Relaxed structures: Mo6GaAs

Biaxial strain was applied to Mo6GaAs in the (001) plane. Positive strain is tensile. Indices refer to the conventional cell of the ordered crystal (Pm-3). The atoms and the rest of the lattice relaxed, so that the only stress is the imposed one.

Mo6GaAs (Pm-3), -2% biaxial strain in the (001) plane, relaxed in PBE (VASP):
{"group": "Pmmm", "cell": {"a": 4.861, "b": 4.861, "c": 5.034}, "sites": [["As", "1a", 0, 0, 0], ["Ga", "1h", 0.5, 0.5, 0.5], ["Mo", "2k", 0.2502, 0.5, 0], ["Mo", "2n", 0, 0.2494, 0.5], ["Mo", "2s", 0.5, 0, 0.2499]]}

Mo6GaAs (Pm-3), -1% biaxial strain in the (001) plane, relaxed in PBE (VASP):
{"group": "Pmmm", "cell": {"a": 4.911, "b": 4.911, "c": 4.996}, "sites": [["As", "1a", 0, 0, 0], ["Ga", "1h", 0.5, 0.5, 0.5], ["Mo", "2k", 0.2501, 0.5, 0], ["Mo", "2n", 0, 0.2497, 0.5], ["Mo", "2s", 0.5, 0, 0.25]]}

Mo6GaAs (Pm-3), +1% biaxial strain in the (001) plane, relaxed in PBE (VASP):
{"group": "Pmmm", "cell": {"a": 4.927, "b": 5.01, "c": 5.01}, "sites": [["As", "1a", 0, 0, 0], ["Ga", "1h", 0.5, 0.5, 0.5], ["Mo", "2k", 0.25, 0.5, 0], ["Mo", "2n", 0, 0.2498, 0.5], ["Mo", "2s", 0.5, 0, 0.2503]]}

Mo6GaAs (Pm-3), +2% biaxial strain in the (001) plane, relaxed in PBE (VASP):
{"group": "Pmmm", "cell": {"a": 4.896, "b": 5.059, "c": 5.059}, "sites": [["As", "1a", 0, 0, 0], ["Ga", "1h", 0.5, 0.5, 0.5], ["Mo", "2k", 0.2499, 0.5, 0], ["Mo", "2n", 0, 0.2495, 0.5], ["Mo", "2s", 0.5, 0, 0.2507]]}

Mo6GaAs (Pm-3), +2% biaxial strain in the (001) plane, other dimensions held, relaxed in PBE (VASP):
{"group": "Pmmm", "cell": {"a": 4.96, "b": 5.059, "c": 5.059}, "sites": [["As", "1a", 0, 0, 0], ["Ga", "1h", 0.5, 0.5, 0.5], ["Mo", "2k", 0.2501, 0.5, 0], ["Mo", "2n", 0, 0.2498, 0.5], ["Mo", "2s", 0.5, 0, 0.2505]]}
